Orthorhombic Ca4Mg7Zn from first principles

The starting structure is that of CaMg2 (P6_3/mmc), with 1/8 of the Mg replaced by Zn in one ordered arrangement.

Method
Structure relaxed by PBEsol in the program GPAW. Also run on that structure: rSCAN (VASP). Relaxed separately: the machine-learned potential MACE-MPA-0.

Computing times, on virtual CPUs of a shared server
Method | k-points | One run
PBEsol (GPAW) | 3×6×6 | 6.3 min on 6 CPUs
rSCAN (VASP) | 3×6×6 | not given
MACE-MPA-0 | n/a | under 1 s on 1 CPU
One run is the wall time to compute the 12-atom cell from scratch, at fixed geometry with those k-points, plus any analysis of its bands, orbitals and charges, which differs between methods.

The density of states is a broadened average over interpolated bands, and can be 20% or more from the value at the Fermi level itself. The k-mesh alone can make changes of about 3% in the density of states, so its trend here is hardly resolved.

Properties
Property | Method and value
Formation energy (eV/atom) | PBEsol gives −0.125, MACE-MPA-0 gives −0.129
Volume per atom (Å³) | PBEsol gives 26.37, MACE-MPA-0 gives 27.29
Bulk modulus (GPa) | MACE-MPA-0 gives 31
Density of states within 0.4 eV of E_F (states/eV per atom) | PBEsol gives 0.66, rSCAN gives 0.60

It has no band gap in PBEsol, and the states at the Fermi level are mainly Mg p and Ca d.

Stability
At 0 K, MACE-MPA-0 finds no imaginary vibration in a supercell of 48 atoms.

Structure
The crystal is orthorhombic, Amm2 (No. 38), with a = 9.710 Å, b = 6.157 Å, c = 10.586 Å. Its sites are Mg 4e (1/2, 0.246, 0.4161), 4d (0, 0.256, 0.0896), 4c (0.242, 0, 0.9925), 2b (1/2, 0, 0.1679); Ca 4c (0.307, 0, 0.6692), 4c (0.183, 0, 0.3343); Zn 2a (0, 0, 0.8290).